Relaxed structures: Nb3V3Fe2

The Nb and V atoms of Nb3V3Fe2 were arranged in different patterns on the sites that they share. All patterns used one cell of 8 atoms with 6 of these sites, and the atoms and the lattice relaxed.

Nb3V3Fe2 (Fmmm), Fmmm order with 75% unlike pairs, relaxed in r2SCAN (VASP):
{"group": "Fmmm", "cell": {"a": 6.119, "b": 8.497, "c": 8.71}, "sites": [["Fe", "8e", 0.25, 0.25, 0], ["Nb", "4a", 0, 0, 0], ["Nb", "8d", 0.25, 0, 0.25], ["V", "4b", 0, 0, 0.5], ["V", "8c", 0, 0.25, 0.25]]}

Nb3V3Fe2 (Fmmm), Fmmm order with 75% unlike pairs, relaxed in PBEsol (VASP):
{"group": "Fmmm", "cell": {"a": 6.079, "b": 8.425, "c": 8.642}, "sites": [["Fe", "8e", 0.25, 0.25, 0], ["Nb", "4a", 0, 0, 0], ["Nb", "8d", 0.25, 0, 0.25], ["V", "4b", 0, 0, 0.5], ["V", "8c", 0, 0.25, 0.25]]}

Nb3V3Fe2 (Fmmm), Fmmm order with 50% unlike pairs, relaxed in r2SCAN (VASP):
{"group": "Fmmm", "cell": {"a": 6.12, "b": 8.464, "c": 8.748}, "sites": [["Fe", "8c", 0, 0.25, 0.25], ["Nb", "4a", 0, 0, 0], ["Nb", "8d", 0.25, 0, 0.25], ["V", "4b", 0, 0, 0.5], ["V", "8e", 0.25, 0.25, 0]]}

Nb3V3Fe2 (Fmmm), Fmmm order with 50% unlike pairs, relaxed in PBEsol (VASP):
{"group": "Fmmm", "cell": {"a": 6.082, "b": 8.387, "c": 8.683}, "sites": [["Fe", "8c", 0, 0.25, 0.25], ["Nb", "4a", 0, 0, 0], ["Nb", "8d", 0.25, 0, 0.25], ["V", "4b", 0, 0, 0.5], ["V", "8e", 0.25, 0.25, 0]]}

Nb3V3Fe2 (C2/m), relaxed in PBEsol (VASP):
{"group": "C2/m", "cell": {"a": 8.463, "b": 6.063, "c": 6.039, "beta": 134.42}, "sites": [["Fe", "2b", 0, 0.5, 0], ["Fe", "2c", 0, 0, 0.5], ["Nb", "2a", 0, 0, 0], ["Nb", "4f", 0.25, 0.25, 0.5], ["V", "2d", 0, 0.5, 0.5], ["V", "4e", 0.25, 0.25, 0]]}
